Crystal record: Sn2Pb2SeTe3 (C2/m)

Sn2Pb2SeTe3 was modelled from Sn2Ge2SeTe3 (Cm; itself made from GeTe by substitution) by replacing Ge by Pb.

How was it computed?
We optimised the atoms and lattice with plane-wave PBEsol in VASP, keeping the symmetry. We then ran the hybrid PBE0 (PySCF) on the result. For comparison we relaxed it with the machine-learned potential PET-MAD-S 1.6.

Computing times, on virtual CPUs of a shared Intel Xeon server
Method | k-points | One run
PBEsol (VASP) | 9×9×5 | not given
mBJ (VASP) | 9×9×5 | not given
PBE0 (PySCF) | 5×5×3 | 5.6 h on 1 CPU
PET-MAD-S 1.6 | n/a | under 1 s on 1 CPU
One run is the wall time to compute the 8-atom cell from scratch, at fixed geometry with those k-points, plus any analysis of its bands, orbitals and charges, which differs between methods.

Spin-orbit coupling is left out of the properties listed below, though the crystal holds Pb and Te.

Where are the atoms?
The crystal is monoclinic (C2/m). Its primitive cell in POSCAR format:
Sn2Pb2SeTe3
1.0
-2.2219 -1.2277 7.2589
2.2219 -1.2277 7.2589
0 7.6774 -0.0498
Pb Se Sn Te
2 1 2 3
Direct
0.0013 0.0013 0.9991
0.254 0.254 0.7246
0.1276 0.1276 0.3619
0.5124 0.5124 0.4775
0.7429 0.7429 0.2462
0.8878 0.8878 0.6034
0.3675 0.3675 0.1203
0.6276 0.6276 0.8619

Sn has 2 Se at 3.02 and 4 Te at 3.14 to 3.17 Å.

What does the calculation predict?
Property | Method and value
Band gap (eV) | PBEsol gives 0.07, PBE0 gives 0.70
Formation energy (eV/atom) | PBEsol gives −0.362, PET-MAD-S 1.6 gives −0.429
Volume per atom (Å³) | PBEsol gives 30.92, PET-MAD-S 1.6 gives 32.51
Bulk modulus (GPa) | PET-MAD-S 1.6 gives 40

The PBEsol gap is so narrow that the bands may be crossed or inverted.

What is known of its stability?
At 0 K, PET-MAD-S 1.6 finds it unstable, with imaginary vibration at the zone centre (down to 30i cm⁻¹).